Relaxed structures: GaAs

One point defect at a time was put into GaAs: Ga vacancy; Ga-on-As antisite; As interstitial. The perfect cell has 32 atoms. Its lattice was held, and the atoms relaxed.

A neutral Ga-on-As antisite in GaAs (F-43m), 32-atom cell, spin-polarized, relaxed in PBEsol (GPAW):
{"group": "I-43m", "cell": {"a": 11.379}, "sites": [["As", "6b", 0, 0, 0.5], ["As", "24g", 0.0006, 0.2505, 0.2505], ["Ga", "2a", 0, 0, 0], ["Ga", "8c", 0.1244, 0.1244, 0.1244], ["Ga", "24g", 0.1244, 0.1244, 0.6258]]}
